Monoclinic HfTi2V3N6 from first principles

The starting structure is that of TiVN2 (R-3m), with 1/3 of the Ti replaced by Hf in one ordered arrangement.

How was it computed?
r2SCAN: meta-GGA DFT (VASP), gave the structure
PBEsol: plane-wave DFT (VASP), relaxed for itself

Computing times, on virtual CPUs of a shared AMD EPYC server
Method | k-points | One run
r2SCAN (VASP) | 10×10×4 | not given
r2SCAN (GPAW) | 10×10×4 | 33 min on 8 CPUs
PBEsol (VASP) | 10×10×4 | not given
One run is the wall time to compute the 12-atom cell from scratch, at fixed geometry with those k-points, plus any analysis of its bands, orbitals and charges, which differs between methods.

A machine-learned potential finds that this structure, once disturbed, distorts and gains at least 14 meV per atom. The density of states is a broadened average over interpolated bands, and can be 20% or more from the value at the Fermi level itself. The k-mesh alone can make changes of about 3% in the density of states, so its trend here is hardly resolved.

What does the calculation predict?
Formation energy (eV/atom): r2SCAN gives −1.579, PBEsol gives −1.569
Volume per atom (Å³): r2SCAN gives 9.47, PBEsol gives 9.25
Density of states within 0.4 eV of E_F (states/eV per atom): r2SCAN gives 0.55, PBEsol gives 0.55

It has no band gap in r2SCAN, and the states at the Fermi level are mainly V d. The tight-binding model GFN1-xTB disagrees on the volume per atom, giving 8.50 Å³.

What is known of its stability?
At 0 K, the machine-learned potential PET-OMAD-S finds it unstable, with imaginary vibration at the zone centre (down to 113i cm⁻¹).

Where are the atoms?
The crystal is monoclinic (C2/m). Its primitive cell in POSCAR format:
HfTi2V3N6
1.0
-2.0515 -1.501 -4.4592
-2.0515 1.501 -4.4592
8.4903 0 0.0057
N Ti V Hf
6 2 3 1
Direct
0.8364 0.8364 0.4203
0.1636 0.1636 0.5797
0.1744 0.1744 0.0871
0.5026 0.5026 0.2565
0.4974 0.4974 0.7435
0.8256 0.8256 0.9129
0.8292 0.8292 0.6598
0.1708 0.1708 0.3402
0.5 0.5 0.5
0.8348 0.8348 0.1818
0.1652 0.1652 0.8182
0.5 0.5 0